Computed properties of Ba2Sr2Bi2O (I4/mmm)

Ba2Sr2Bi2O was derived from Ba4Bi2O (I4/mmm) by replacing 50% of the Ba by Sr in an ordered pattern.

Method
Structure relaxed by HSE06 in a DFT program. Relaxed separately: r2SCAN, the hybrid HSE12+SOC and the machine-learned potential MACE-MPA-0.

Computing times, on virtual CPUs of a shared AMD EPYC server
Method | k-points | One run
HSE06 | 5×5×5 | 48 s on 4 CPUs
r2SCAN | 5×5×5 | 51 s on 1 CPU
r2SCAN+rVV10 | 5×5×5 | 22 s on 1 CPU
HSE12+SOC | 3×3×3 | 2 min on 4 CPUs
MACE-MPA-0 | n/a | under 1 s on 1 CPU
One run is the wall time to compute the 7-atom cell from scratch, at fixed geometry with those k-points, plus any analysis of its bands, orbitals and charges, which differs between methods. Semilocal runs correct the energies, forces and stresses of HSE12+SOC for a coarse k-mesh, and a single run's time leaves them out.

A machine-learned potential finds that this structure, once disturbed, distorts and gains at least 22 meV per atom. HSE12 is a refit of the screened hybrid HSE06, with more exact exchange.

Structure
data_Ba2Sr2Bi2O
_symmetry_space_group_name_H-M 'I4/mmm'
_symmetry_Int_Tables_number 139
_cell_length_a 5.211
_cell_length_b 5.211
_cell_length_c 18.067
_cell_angle_alpha 90
_cell_angle_beta 90
_cell_angle_gamma 90
loop_
_atom_site_label
_atom_site_fract_x
_atom_site_fract_y
_atom_site_fract_z
O1 0 0 0
Ba1 0 0.5 0
Sr1 0 0 0.1721
Bi1 0 0 0.3577

Properties
Band gap (eV): HSE06 gives 1.17, r2SCAN gives 1.04, HSE12+SOC gives 0.85
Formation energy (eV/atom): HSE06 gives −1.514, r2SCAN gives −1.620, MACE-MPA-0 gives −1.403
Volume per atom (Å³): HSE06 gives 35.05, r2SCAN gives 35.20, HSE12+SOC gives 34.92, MACE-MPA-0 gives 35.95
Bulk modulus (GPa): HSE12+SOC gives 37, MACE-MPA-0 gives 35
Harmonic-mean electron mass (m_e): r2SCAN gives 0.246, HSE12+SOC gives 0.218
Harmonic-mean hole mass (m_e): r2SCAN gives 0.26, HSE12+SOC gives 0.19
Shear modulus (GPa): HSE12+SOC gives 23, MACE-MPA-0 gives 19

In HSE06 the gap is indirect.

Stability
At 0 K, HSE06 finds it unstable, with imaginary vibration at the zone centre (down to 120i cm⁻¹).